Computed properties of Hf2PtNi (Amm2)

The starting structure is a calculated one from the Open Quantum Materials Database.

Method
The geometry is from r2SCAN (our DFT code, 500 eV cutoff) under symmetry constraints. Values from PBEsol (our DFT code) follow a separate relaxation.

Computing times, on virtual CPUs of a shared AMD EPYC server
Method | k-points | One run
r2SCAN (our DFT code) | 9×12×12 | 2 min on 1 CPU
r2SCAN (VASP) | 9×12×12 | not given
PBEsol (our DFT code) | 9×12×12 | 73 s on 1 CPU
MS0 (VASP) | 9×12×12 | not given
r2SCAN+rVV10 (our DFT code) | 9×12×12 | 77 s on 1 CPU
HSE06 (our DFT code) | 7×10×10 | 64 s on 6 CPUs
HSE12s (our DFT code) | 7×10×10 | 79 s on 6 CPUs
PBEsol+DMFT (w2dynamics) | 12×8×12 | not given
One run is the wall time to compute the 4-atom cell from scratch, at fixed geometry with those k-points, plus any analysis of its bands, orbitals and charges, which differs between methods. DMFT's k-points and times are for primitive cells, which can have fewer atoms, and one run covers its bands and all the iterations of its loop.

The properties listed below are for a state with no moment on Ni. The plasma energy is the unscreened one, from the bands' slopes on the Fermi surface, which was sampled on a fine grid of its own, and not on the k-mesh. It is not the plasmon's energy, which is shifted by transitions between bands. Among metals that have been measured, Drude fits to optical data mostly come within 10% of such values for simple and noble metals. They are up to about 40% lower for transition metals and their compounds, and lower still for strongly correlated ones. The mean over directions is a root mean square. Spin-orbit coupling can matter with Hf and Pt: in tests on metals with 5d elements, it lowered the plasma energy by 5% typically and 17% at most. The product ρλ of resistivity and mean free path follows from the Fermi surface alone, which was sampled on a fine grid of its own, and not on the k-mesh. It assumes one mean free path λ for all electrons, and gives neither ρ nor λ by itself. The smaller it is, the less resistivity a thin film's or wire's surfaces add. As a guide to real films it is rough: among metals that have been measured, fits to resistivity against thickness match it for some, and are larger for most, at times tenfold. The mean over directions is a harmonic one. Spin-orbit coupling can matter with Hf and Pt: in tests on W and Pt, it raised ρλ by 10 to 25%.

Structure
The crystal is orthorhombic (Amm2). Its primitive cell in extended XYZ format, in Å:
4
Lattice="4.1538 0 0 0 1.6668 5.0419 0 -1.6668 5.0419" pbc="T T T"
Ni 0 0 2.658
Hf 0 0 10.083
Hf 2.077 0 7.21
Pt 2.077 0 4.433

Stability
At 0 K, the machine-learned potential SevenNet-0 finds it unstable, with imaginary vibration in a supercell of 64 atoms (down to 39i cm⁻¹).

Properties
Method | Formation energy (eV/atom) | Volume per atom (Å³) | Drude plasma energy (mean over directions), in eV | Resistivity times mean free path, ρλ (mean over directions), in 10⁻¹⁶ Ω m²
r2SCAN | −0.841 | 17.45 | 3.93 | 15.3
PBEsol | −0.795 | 17.16 | 3.92 | 14.6

It has no band gap in r2SCAN. It has none in HSE06 or HSE12s either. Dynamical mean-field theory (PBEsol+DMFT in w2dynamics; U = 8.5 eV and J = 0.93 eV on Ni d) describes the paramagnet at 600 K. Such results depend on U and J. The paramagnet is a Fermi liquid. It has a mass enhancement of 1.0 and no large unscreened d moment.